K2O6BrCl (R3m)

This crystal was built from KO3Br (R3m) by replacing 50% of the Br by Cl in an ordered pattern.

Method
The geometry is from r2SCAN (our DFT code, 500 eV cutoff) under symmetry constraints. Single-point runs followed with G0W0@PBE (VASP). Values from PBEsol (our DFT code) follow a separate relaxation.

Computing times, on virtual CPUs of a shared Intel Xeon (Granite Rapids) server
Method | k-points | One run
r2SCAN (our DFT code) | 5×5×5 | 73 s on 1 CPU
PBEsol (our DFT code) | 5×5×5 | 47 s on 1 CPU
r2SCAN+D3(BJ)-ATM (our DFT code) | 5×5×5 | 34 s on 1 CPU
HSE06@PBE (GPAW) | 3×3×3 | not given
G0W0@PBE (VASP) | 2×2×2 | not given
One run is the wall time to compute the 10-atom cell from scratch, at fixed geometry with those k-points, plus any analysis of its bands, orbitals and charges, which differs between methods.

The G0W0@PBE gap is rough, as its k-mesh is coarse. The formation energy's elemental references include the Br2 molecule.

Structure
The crystal is trigonal (R3m). Its primitive cell in fractional coordinates:
a, b, c = 5.864, 5.864, 6.533 Å; α, β, γ = 63.33°, 116.67°, 120°
O 0.5757 0.0153 0.1361
O 0.0634 0.4891 0.6377
O 0.5757 0.4243 0.1361
O 0.0634 0.9366 0.6377
O 0.9847 0.4243 0.1361
O 0.5109 0.9366 0.6377
K 0.5061 0.4939 0.5183
K 0.0055 0.9945 0.0166
Cl 0.7462 0.2538 0.2387
Br 0.2533 0.7467 0.7599

Properties
Property | r2SCAN | G0W0@PBE | PBEsol
Band gap (eV) | 4.84 | 7.40 | 4.32
Formation energy (eV/atom) | −0.745 | n/a | −0.775
Volume per atom (Å³) | 16.64 | n/a | 16.77
Mean static permittivity | 5.9 | n/a | 6.5

In r2SCAN the gap is direct in this ordered cell; the valence edge is mainly O p; the conduction edge is mainly O p and Br p. The machine-learned potential SevenNet-0 disagrees on the volume per atom, giving 18.58 Å³. Local-orbital LDA in the program CP2K disagrees on the volume per atom, giving 15.03 Å³.

Stability
At 0 K, r2SCAN finds no imaginary vibration at the zone centre, though the machine-learned potential SevenNet-0 finds it unstable, with imaginary vibration at the zone centre (down to 37i cm⁻¹). Its r2SCAN energy of mixing from KO3Br and KO3Cl in the R3m structure is +7 meV/atom.